Relaxed structures: TiSi2

The outermost plane of Ti on both faces of a (001) film of TiSi2 was replaced by Ni, Zr or Hf. The film has 15 atoms in its cell. They relaxed, at the in-plane lattice that an earlier step gave it.

A (001) film of TiSi2, about 11 Å thick, relaxed in PBEsol (VASP):
15
Lattice="4.7328 0.0003 0 -2.3351 4.1166 0 0 0 21.5096" pbc="T T F"
Ti 0 0 6.49
Si 2.307 1.358 6.496
Si 0.091 2.759 6.496
Si 1.211 0.671 8.628
Ti -1.168 2.058 8.608
Si 1.187 3.446 8.628
Si 3.585 0.669 10.755
Ti 1.199 2.058 10.755
Si -1.188 3.448 10.755
Ti 2.366 0 12.901
Si -0.014 1.384 12.882
Si 2.411 2.733 12.882
Ti 0 0 15.019
Si 2.354 1.44 15.014
Si 0.043 2.677 15.014

A (001) film of TiSi2, about 11 Å thick, with Ni for the outermost Ti, relaxed in PBEsol (VASP):
15
Lattice="4.7328 0.0003 0 -2.3351 4.1166 0 0 0 21.5435" pbc="T T F"
Si 2.18 1.28 6.459
Si 0.217 2.837 6.459
Ni 0 0 6.924
Ti -1.168 2.058 8.586
Si 1.253 0.691 8.664
Si 1.144 3.426 8.664
Si 3.589 0.666 10.772
Ti 1.199 2.058 10.772
Si -1.191 3.45 10.772
Si -0.018 1.431 12.879
Si 2.415 2.686 12.879
Ti 2.366 0 12.957
Ni 0 0 14.619
Si 2.36 1.589 15.084
Si 0.037 2.528 15.084

A (001) film of TiSi2, about 11 Å thick, with Zr for the outermost Ti, relaxed in PBEsol (VASP):
15
Lattice="4.7328 0.0003 0 -2.3351 4.1166 0 0 0 21.5435" pbc="T T F"
Zr 0 0 6.303
Si 2.349 1.381 6.512
Si 0.048 2.736 6.512
Si 1.231 0.664 8.634
Ti -1.168 2.058 8.643
Si 1.167 3.453 8.634
Si 3.587 0.667 10.772
Ti 1.199 2.058 10.772
Si -1.19 3.45 10.772
Ti 2.366 0 12.9
Si -0.03 1.398 12.909
Si 2.428 2.719 12.909
Si 2.355 1.392 15.031
Si 0.042 2.725 15.031
Zr 0 0 15.24

A (001) film of TiSi2, about 11 Å thick, with Hf for the outermost Ti, relaxed in PBEsol (VASP):
15
Lattice="4.7328 0.0003 0 -2.3351 4.1166 0 0 0 21.5435" pbc="T T F"
Hf 0 0 6.353
Si 2.358 1.389 6.484
Si 0.04 2.728 6.484
Si 1.234 0.669 8.637
Ti -1.168 2.058 8.634
Si 1.164 3.448 8.637
Si 3.59 0.666 10.772
Ti 1.199 2.058 10.772
Si -1.192 3.451 10.772
Ti 2.366 0 12.91
Si -0.027 1.403 12.906
Si 2.425 2.713 12.906
Si 2.353 1.381 15.06
Si 0.045 2.736 15.06
Hf 0 0 15.191
